Relaxed structures: W6Si3C2N

Biaxial strain was applied to W6Si3C2N in the (001) plane. Positive strain is tensile. Indices refer to the conventional cell of the ordered crystal (P2). The atoms and the rest of the lattice relaxed, so that the only stress is the imposed one.

W6Si3C2N (P2), -0.5% biaxial strain in the (001) plane, relaxed in r2SCAN:
{"group": "P2", "cell": {"a": 4.098, "b": 6.107, "c": 6.408, "beta": 104.79}, "sites": [["C", "2e", 0.3336, 0.4979, 0.1657], ["N", "1b", 0, 0.4994, 0.5], ["Si", "1a", 0, 0.0212, 0], ["Si", "2e", 0.3327, 0.021, 0.6647], ["W", "1c", 0.5, 0.7688, 0], ["W", "1d", 0.5, 0.3795, 0.5], ["W", "2e", 0.1658, 0.3773, 0.8334], ["W", "2e", 0.1684, 0.7694, 0.3316]]}

W6Si3C2N (P2), -0.5% biaxial strain in the (001) plane, relaxed in PBEsol:
{"group": "P2", "cell": {"a": 4.072, "b": 6.085, "c": 6.422, "beta": 106.21}, "sites": [["C", "2e", 0.3335, 0.4996, 0.1653], ["N", "1b", 0, 0.5004, 0.5], ["Si", "1a", 0, 0.0224, 0], ["Si", "2e", 0.3332, 0.0225, 0.6647], ["W", "1c", 0.5, 0.7674, 0], ["W", "1d", 0.5, 0.3786, 0.5], ["W", "2e", 0.1656, 0.376, 0.8329], ["W", "2e", 0.1679, 0.7675, 0.3318]]}

W6Si3C2N (P2), -0.5% biaxial strain in the (001) plane, relaxed in HSE06:
{"group": "P2", "cell": {"a": 4.081, "b": 6.1, "c": 6.367, "beta": 104.54}, "sites": [["C", "2e", 0.3338, 0.4975, 0.1657], ["N", "1b", 0, 0.4996, 0.5], ["Si", "1a", 0, 0.0219, 0], ["Si", "2e", 0.3327, 0.0214, 0.6649], ["W", "1c", 0.5, 0.7678, 0], ["W", "1d", 0.5, 0.3803, 0.5], ["W", "2e", 0.1658, 0.3782, 0.8332], ["W", "2e", 0.1686, 0.7682, 0.3317]]}

W6Si3C2N (P2), +0.5% biaxial strain in the (001) plane, relaxed in r2SCAN:
{"group": "P2", "cell": {"a": 4.14, "b": 6.168, "c": 6.357, "beta": 104.73}, "sites": [["C", "2e", 0.3337, 0.4978, 0.1659], ["N", "1b", 0, 0.4996, 0.5], ["Si", "1a", 0, 0.0214, 0], ["Si", "2e", 0.3324, 0.0211, 0.6648], ["W", "1c", 0.5, 0.7677, 0], ["W", "1d", 0.5, 0.3801, 0.5], ["W", "2e", 0.1657, 0.3785, 0.8333], ["W", "2e", 0.1687, 0.7683, 0.3316]]}

W6Si3C2N (P2), +0.5% biaxial strain in the (001) plane, relaxed in PBEsol:
{"group": "P2", "cell": {"a": 4.113, "b": 6.147, "c": 6.362, "beta": 105.9}, "sites": [["C", "2e", 0.3335, 0.4992, 0.1655], ["N", "1b", 0, 0.5003, 0.5], ["Si", "1a", 0, 0.0227, 0], ["Si", "2e", 0.3333, 0.0226, 0.6648], ["W", "1c", 0.5, 0.7663, 0], ["W", "1d", 0.5, 0.3794, 0.5], ["W", "2e", 0.1656, 0.3774, 0.8328], ["W", "2e", 0.1678, 0.7665, 0.3318]]}

W6Si3C2N (P2), +0.5% biaxial strain in the (001) plane, relaxed in HSE06:
{"group": "P2", "cell": {"a": 4.123, "b": 6.161, "c": 6.323, "beta": 104.64}, "sites": [["C", "2e", 0.3338, 0.4976, 0.1658], ["N", "1b", 0, 0.4999, 0.5], ["Si", "1a", 0, 0.022, 0], ["Si", "2e", 0.3327, 0.0216, 0.6651], ["W", "1c", 0.5, 0.7665, 0], ["W", "1d", 0.5, 0.3809, 0.5], ["W", "2e", 0.1656, 0.3792, 0.833], ["W", "2e", 0.1686, 0.7671, 0.3317]]}

W6Si3C2N (P2), +1% biaxial strain in the (001) plane, relaxed in r2SCAN:
{"group": "P2", "cell": {"a": 4.16, "b": 6.199, "c": 6.333, "beta": 104.75}, "sites": [["C", "2e", 0.3337, 0.4978, 0.1659], ["N", "1b", 0, 0.4998, 0.5], ["Si", "1a", 0, 0.0215, 0], ["Si", "2e", 0.3323, 0.0212, 0.6649], ["W", "1c", 0.5, 0.7671, 0], ["W", "1d", 0.5, 0.3803, 0.5], ["W", "2e", 0.1657, 0.379, 0.8333], ["W", "2e", 0.1687, 0.7678, 0.3316]]}

W6Si3C2N (P2), +1% biaxial strain in the (001) plane, relaxed in PBEsol:
{"group": "P2", "cell": {"a": 4.134, "b": 6.177, "c": 6.332, "beta": 105.75}, "sites": [["C", "2e", 0.3336, 0.499, 0.1656], ["N", "1b", 0, 0.5003, 0.5], ["Si", "1a", 0, 0.0228, 0], ["Si", "2e", 0.3333, 0.0227, 0.6649], ["W", "1c", 0.5, 0.7657, 0], ["W", "1d", 0.5, 0.3797, 0.5], ["W", "2e", 0.1656, 0.378, 0.8328], ["W", "2e", 0.1677, 0.766, 0.3318]]}

W6Si3C2N (P2), +1% biaxial strain in the (001) plane, relaxed in HSE06:
{"group": "P2", "cell": {"a": 4.143, "b": 6.192, "c": 6.299, "beta": 104.69}, "sites": [["C", "2e", 0.3338, 0.4976, 0.1658], ["N", "1b", 0, 0.5001, 0.5], ["Si", "1a", 0, 0.0221, 0], ["Si", "2e", 0.3325, 0.0216, 0.6652], ["W", "1c", 0.5, 0.7658, 0], ["W", "1d", 0.5, 0.3811, 0.5], ["W", "2e", 0.1655, 0.3797, 0.833], ["W", "2e", 0.1687, 0.7665, 0.3317]]}

W6Si3C2N (P2), +1% biaxial strain in the (001) plane, other dimensions held, relaxed in r2SCAN:
{"group": "P2", "cell": {"a": 4.16, "b": 6.199, "c": 6.384, "beta": 104.89}, "sites": [["C", "2e", 0.3337, 0.4981, 0.1658], ["N", "1b", 0, 0.5001, 0.5], ["Si", "1a", 0, 0.021, 0], ["Si", "2e", 0.3321, 0.0207, 0.6647], ["W", "1c", 0.5, 0.767, 0], ["W", "1d", 0.5, 0.3807, 0.5], ["W", "2e", 0.1657, 0.3792, 0.8333], ["W", "2e", 0.169, 0.7677, 0.3314]]}

W6Si3C2N (P2), +1% biaxial strain in the (001) plane, other dimensions held, relaxed in PBEsol:
{"group": "P2", "cell": {"a": 4.134, "b": 6.177, "c": 6.398, "beta": 106.24}, "sites": [["C", "2e", 0.3337, 0.4998, 0.1655], ["N", "1b", 0, 0.5009, 0.5], ["Si", "1a", 0, 0.0223, 0], ["Si", "2e", 0.3327, 0.0222, 0.6648], ["W", "1c", 0.5, 0.7655, 0], ["W", "1d", 0.5, 0.3799, 0.5], ["W", "2e", 0.1655, 0.378, 0.8328], ["W", "2e", 0.1684, 0.7658, 0.3317]]}

W6Si3C2N (P2), +1% biaxial strain in the (001) plane, other dimensions held, relaxed in HSE06:
{"group": "P2", "cell": {"a": 4.143, "b": 6.192, "c": 6.351, "beta": 104.74}, "sites": [["C", "2e", 0.3339, 0.4978, 0.1658], ["N", "1b", 0, 0.5005, 0.5], ["Si", "1a", 0, 0.0217, 0], ["Si", "2e", 0.3316, 0.021, 0.6652], ["W", "1c", 0.5, 0.7657, 0], ["W", "1d", 0.5, 0.3814, 0.5], ["W", "2e", 0.1656, 0.38, 0.8331], ["W", "2e", 0.1696, 0.7666, 0.3315]]}
